Relaxed structures: Zr2SnSiO8

In Zr2SnSiO8, one Si atom in 4 was replaced by Al or Ga. All runs used one cell of 48 atoms, in which the atoms and the lattice relaxed.

Al substituting for Si in Zr2SnSiO8 (I-4m2), 1 in 4, spin-polarized, relaxed in PBE (VASP):
{"group": "I-42m", "cell": {"a": 9.591, "c": 13.07}, "sites": [["Al", "2a", 0, 0, 0], ["O", "8i", 0.0934, 0.0934, 0.0941], ["O", "8i", 0.0939, 0.0939, 0.5804], ["O", "8i", 0.1502, 0.1502, 0.2682], ["O", "8i", 0.1549, 0.1549, 0.7662], ["O", "16j", 0.0899, 0.4087, 0.6644], ["O", "16j", 0.1501, 0.3452, 0.9845], ["Si", "2b", 0, 0, 0.5], ["Si", "4d", 0, 0.5, 0.25], ["Sn", "8i", 0.2472, 0.2472, 0.376], ["Zr", "4c", 0, 0.5, 0], ["Zr", "4e", 0, 0, 0.2322], ["Zr", "8i", 0.2485, 0.2485, 0.1272]]}

Ga substituting for Si in Zr2SnSiO8 (I-4m2), 1 in 4, spin-polarized, relaxed in PBE (VASP):
{"group": "I-42m", "cell": {"a": 9.615, "c": 13.069}, "sites": [["Ga", "2a", 0, 0, 0], ["O", "8i", 0.092, 0.092, 0.5832], ["O", "8i", 0.0943, 0.0943, 0.1023], ["O", "8i", 0.1523, 0.1523, 0.2733], ["O", "8i", 0.1541, 0.1541, 0.7655], ["O", "16j", 0.09, 0.4091, 0.6648], ["O", "16j", 0.1491, 0.3442, 0.9864], ["Si", "2b", 0, 0, 0.5], ["Si", "4d", 0, 0.5, 0.25], ["Sn", "8i", 0.2479, 0.2479, 0.8781], ["Zr", "4c", 0, 0.5, 0], ["Zr", "4e", 0, 0, 0.2463], ["Zr", "8i", 0.2475, 0.2475, 0.1292]]}
